Relaxed structures: InGa4PAs4

Hydrostatic pressure was applied to InGa4PAs4. The atoms and the lattice relaxed at each pressure.

InGa4PAs4 (R3m), at 1 GPa, relaxed in HSE06:
{"group": "R3m", "cell": {"a": 4.025, "c": 49.52}, "sites": [["As", "3a", 0, 0, 0.0461], ["As", "3a", 0, 0, 0.4534], ["As", "3a", 0, 0, 0.6474], ["As", "3a", 0, 0, 0.8526], ["Ga", "3a", 0, 0, 0.2023], ["Ga", "3a", 0, 0, 0.5978], ["Ga", "3a", 0, 0, 0.8031], ["Ga", "3a", 0, 0, 0.9969], ["In", "3a", 0, 0, 0.4005], ["P", "3a", 0, 0, 0.25]]}

InGa4PAs4 (R3m), at 1 GPa, relaxed in PBEsol:
{"group": "R3m", "cell": {"a": 4.008, "c": 49.293}, "sites": [["As", "3a", 0, 0, 0.1474], ["As", "3a", 0, 0, 0.3527], ["As", "3a", 0, 0, 0.5465], ["As", "3a", 0, 0, 0.954], ["Ga", "3a", 0, 0, 0.0032], ["Ga", "3a", 0, 0, 0.1968], ["Ga", "3a", 0, 0, 0.4023], ["Ga", "3a", 0, 0, 0.7977], ["In", "3a", 0, 0, 0.5994], ["P", "3a", 0, 0, 0.75]]}

InGa4PAs4 (R3m), at 1 GPa, relaxed in r2SCAN:
{"group": "R3m", "cell": {"a": 4.017, "c": 49.419}, "sites": [["As", "3a", 0, 0, 0.0459], ["As", "3a", 0, 0, 0.4536], ["As", "3a", 0, 0, 0.6473], ["As", "3a", 0, 0, 0.8526], ["Ga", "3a", 0, 0, 0.2023], ["Ga", "3a", 0, 0, 0.5978], ["Ga", "3a", 0, 0, 0.8032], ["Ga", "3a", 0, 0, 0.9968], ["In", "3a", 0, 0, 0.4006], ["P", "3a", 0, 0, 0.2499]]}

InGa4PAs4 (R3m), at 1 GPa, relaxed in r2SCAN+D4:
{"group": "R3m", "cell": {"a": 4.001, "c": 49.241}, "sites": [["As", "3a", 0, 0, 0.0459], ["As", "3a", 0, 0, 0.4536], ["As", "3a", 0, 0, 0.6473], ["As", "3a", 0, 0, 0.8526], ["Ga", "3a", 0, 0, 0.2023], ["Ga", "3a", 0, 0, 0.5978], ["Ga", "3a", 0, 0, 0.8032], ["Ga", "3a", 0, 0, 0.9968], ["In", "3a", 0, 0, 0.4006], ["P", "3a", 0, 0, 0.25]]}

InGa4PAs4 (R3m), at 2 GPa, relaxed in r2SCAN+D4:
{"group": "R3m", "cell": {"a": 3.984, "c": 49.047}, "sites": [["As", "3a", 0, 0, 0.1473], ["As", "3a", 0, 0, 0.3528], ["As", "3a", 0, 0, 0.5464], ["As", "3a", 0, 0, 0.9542], ["Ga", "3a", 0, 0, 0.0033], ["Ga", "3a", 0, 0, 0.1967], ["Ga", "3a", 0, 0, 0.4023], ["Ga", "3a", 0, 0, 0.7977], ["In", "3a", 0, 0, 0.5993], ["P", "3a", 0, 0, 0.75]]}

InGa4PAs4 (R3m), at 3 GPa, relaxed in HSE06:
{"group": "R3m", "cell": {"a": 3.991, "c": 49.126}, "sites": [["As", "3a", 0, 0, 0.046], ["As", "3a", 0, 0, 0.4535], ["As", "3a", 0, 0, 0.6473], ["As", "3a", 0, 0, 0.8526], ["Ga", "3a", 0, 0, 0.2023], ["Ga", "3a", 0, 0, 0.5978], ["Ga", "3a", 0, 0, 0.8031], ["Ga", "3a", 0, 0, 0.9968], ["In", "3a", 0, 0, 0.4006], ["P", "3a", 0, 0, 0.25]]}

InGa4PAs4 (R3m), at 3 GPa, relaxed in PBEsol:
{"group": "R3m", "cell": {"a": 3.973, "c": 48.892}, "sites": [["As", "3a", 0, 0, 0.0458], ["As", "3a", 0, 0, 0.4536], ["As", "3a", 0, 0, 0.6472], ["As", "3a", 0, 0, 0.8527], ["Ga", "3a", 0, 0, 0.2023], ["Ga", "3a", 0, 0, 0.5977], ["Ga", "3a", 0, 0, 0.8032], ["Ga", "3a", 0, 0, 0.9967], ["In", "3a", 0, 0, 0.4007], ["P", "3a", 0, 0, 0.25]]}

InGa4PAs4 (R3m), at 3 GPa, relaxed in r2SCAN:
{"group": "R3m", "cell": {"a": 3.982, "c": 49.031}, "sites": [["As", "3a", 0, 0, 0.1474], ["As", "3a", 0, 0, 0.3528], ["As", "3a", 0, 0, 0.5464], ["As", "3a", 0, 0, 0.9542], ["Ga", "3a", 0, 0, 0.0033], ["Ga", "3a", 0, 0, 0.1968], ["Ga", "3a", 0, 0, 0.4022], ["Ga", "3a", 0, 0, 0.7977], ["In", "3a", 0, 0, 0.5993], ["P", "3a", 0, 0, 0.75]]}

InGa4PAs4 (R3m), at 3 GPa, relaxed in r2SCAN+D4:
{"group": "R3m", "cell": {"a": 3.967, "c": 48.865}, "sites": [["As", "3a", 0, 0, 0.0458], ["As", "3a", 0, 0, 0.4537], ["As", "3a", 0, 0, 0.6472], ["As", "3a", 0, 0, 0.8527], ["Ga", "3a", 0, 0, 0.2023], ["Ga", "3a", 0, 0, 0.5977], ["Ga", "3a", 0, 0, 0.8033], ["Ga", "3a", 0, 0, 0.9967], ["In", "3a", 0, 0, 0.4007], ["P", "3a", 0, 0, 0.25]]}
